Relaxed structures: URuAl

One point defect at a time was put into URuAl: Ru vacancy (next to 6 Al and 3 U); Al-on-Ru antisite (next to 6 Al and 3 U); Al interstitial. The perfect cell has 27 atoms. In each cell the atoms and the lattice relaxed.

URuAl (P-62m), spin-polarized, relaxed in PBEsol:
{"group": "P-62m", "cell": {"a": 6.638, "c": 4.148}, "sites": [["Al", "3f", 0, 0.7663, 0], ["Ru", "1b", 0, 0, 0.5], ["Ru", "2c", "1/3", "2/3", 0], ["U", "3g", 0, 0.4263, 0.5]]}

A neutral Ru vacancy (next to 6 Al and 3 U) in URuAl (P-62m), 27-atom cell, spin-polarized, relaxed in PBEsol:
{"group": "R3m", "cell": {"a": 12.145, "c": 11.113}, "sites": [["Al", "9b", 0.0748, 0.1496, 0.6639], ["Al", "9b", 0.077, 0.1541, 0.0334], ["Al", "9b", 0.0828, 0.1657, 0.303], ["Ru", "3a", 0, 0, 0.4734], ["Ru", "3a", 0, 0, 0.8532], ["Ru", "18c", 0.0061, 0.3345, 0.6671], ["U", "9b", 0.1802, 0.3605, 0.8406], ["U", "9b", 0.1957, 0.3915, 0.5047], ["U", "9b", 0.2016, 0.4031, 0.1555]]}

A neutral Al-on-Ru antisite (next to 6 Al and 3 U) in URuAl (P-62m), 27-atom cell, spin-polarized, relaxed in PBEsol:
{"group": "R3m", "cell": {"a": 11.636, "c": 12.324}, "sites": [["Al", "3a", 0, 0, 0.1681], ["Al", "9b", 0.0773, 0.1545, 0.6649], ["Al", "9b", 0.0788, 0.1576, 0.998], ["Al", "9b", 0.0802, 0.1604, 0.3374], ["Ru", "3a", 0, 0, 0.4981], ["Ru", "3a", 0, 0, 0.8344], ["Ru", "18c", 0.001, 0.3336, 0.6668], ["U", "9b", 0.1859, 0.3718, 0.832], ["U", "9b", 0.1917, 0.3835, 0.166], ["U", "9b", 0.1922, 0.3845, 0.5012]]}
